SnGeIn4Te8 (P2/m)

This crystal was built from GeBi2Te4 (R-3m) by replacing Bi by In, then replacing 50% of the Ge by Sn in an ordered pattern.

How was it computed?
We optimised the atoms and lattice with plane-wave r2SCAN+rVV10 in VASP, keeping the symmetry. For comparison we relaxed it with rev-vdW-DF2 (VASP).

Computing times, on virtual CPUs of a shared AMD EPYC server
Method | k-points | One run
r2SCAN+rVV10 (VASP) | 7×4×2 | 2.7 min on 12 CPUs
rev-vdW-DF2 (VASP) | 7×4×2 | 2.6 min on 8 CPUs
HLE17 (VASP) | 7×4×2 | 5.1 min on 6 CPUs
One run is the wall time to compute the 14-atom cell from scratch, at fixed geometry with those k-points, plus any analysis of its bands, orbitals and charges, which differs between methods.

The density of states is a broadened average over interpolated bands, and can be 20% or more from the value at the Fermi level itself. The k-mesh alone can make changes of about 3% in the density of states, so its trend here is hardly resolved.

Where are the atoms?
data_SnGeIn4Te8
_symmetry_space_group_name_H-M 'P2/m'
_symmetry_Int_Tables_number 10
_cell_length_a 7.387
_cell_length_b 4.297
_cell_length_c 13.851
_cell_angle_alpha 90
_cell_angle_beta 100.4
_cell_angle_gamma 90
loop_
_atom_site_label
_atom_site_fract_x
_atom_site_fract_y
_atom_site_fract_z
Sn1 0 0 0
Ge1 0.5 0.5 0
Te1 0.1225 0 0.3803
Te2 0.3679 0.5 0.6146
Te3 0.6991 0 0.1267
Te4 0.2188 0.5 0.1297
In1 0.0786 0.5 0.7291
In2 0.4283 0 0.2796

What does the calculation predict?
Property | Method and value
Formation energy (eV/atom) | r2SCAN+rVV10 gives −0.307, rev-vdW-DF2 gives −0.226
Volume per atom (Å³) | r2SCAN+rVV10 gives 30.89, rev-vdW-DF2 gives 30.88
Density of states within 0.4 eV of E_F (states/eV per atom) | r2SCAN+rVV10 gives 0.25, rev-vdW-DF2 gives 0.34

It has no band gap in r2SCAN+rVV10.